Relaxed structures: SnPtS4

Sheets with different numbers of (100) layers were taken from layered SnPtS4, stacked as in the bulk. Indices refer to the conventional cell of the ordered crystal (C2/m). On the hexagonal axes of the simpler crystal in which Sn and Pt aren't told apart, (100) is of the type {0001}. Each sheet stands free in vacuum, and its atoms and in-plane lattice relaxed.

SnPtS4 (C2/m), relaxed in vdW-DF (SIESTA):
{"group": "C2/m", "cell": {"a": 13.404, "b": 3.715, "c": 6.43, "beta": 117.4}, "sites": [["Pt", "2d", 0, 0.5, 0.5], ["S", "4i", 0.1133, 0, 0.4634], ["S", "4i", 0.1202, 0.5, 0.9268], ["Sn", "2a", 0, 0, 0]]}

A sheet of SnPtS4 (C2/m), 1 layer, relaxed in r2SCAN+D3(BJ) (VASP):
6
Lattice="3.5941 0 0 0 6.206 0 0 0 15.7886" pbc="T T F"
S 1.797 5.045 6.491
S 0 2.192 6.591
Sn 0 0 7.894
Pt 1.797 3.103 7.894
S 0 4.014 9.197
S 1.797 1.161 9.297

A sheet of SnPtS4 (C2/m), 1 layer, relaxed in vdW-DF (SIESTA):
6
Lattice="3.7011 0 0 0 6.4022 0 0 0 15.7886" pbc="T T F"
S 1.851 5.196 6.449
S 0 2.269 6.548
Sn 0 0 7.894
Pt 1.851 3.201 7.894
S 0 4.133 9.24
S 1.851 1.206 9.34

A sheet of SnPtS4 (C2/m), 2 layers, relaxed in r2SCAN+D3(BJ) (VASP):
12
Lattice="3.596 0 0 0 6.2143 0 0 0 21.3327" pbc="T T F"
S 1.798 5.037 6.418
S 0 2.191 6.521
Pt 1.798 3.096 7.827
Sn 0 6.202 7.813
S 0 4.015 9.129
S 1.798 1.146 9.208
S 0 1.894 12.124
S 1.798 5.24 12.203
Sn 1.798 3.052 13.52
Pt 0 6.159 13.506
S 1.798 0.85 14.812
S 0 4.217 14.915

A sheet of SnPtS4 (C2/m), 2 layers, relaxed in vdW-DF (SIESTA):
12
Lattice="3.7077 0 0 0 6.4161 0 0 0 21.3327" pbc="T T F"
S 1.854 5.22 6.242
S 0 2.295 6.343
Sn 0 0.014 7.68
Pt 1.854 3.223 7.692
S 0 4.162 9.037
S 1.854 1.221 9.119
S 0 1.918 12.214
S 1.854 5.394 12.295
Pt 0 6.333 13.641
Sn 1.854 3.125 13.653
S 1.854 0.844 14.989
S 0 4.336 15.091
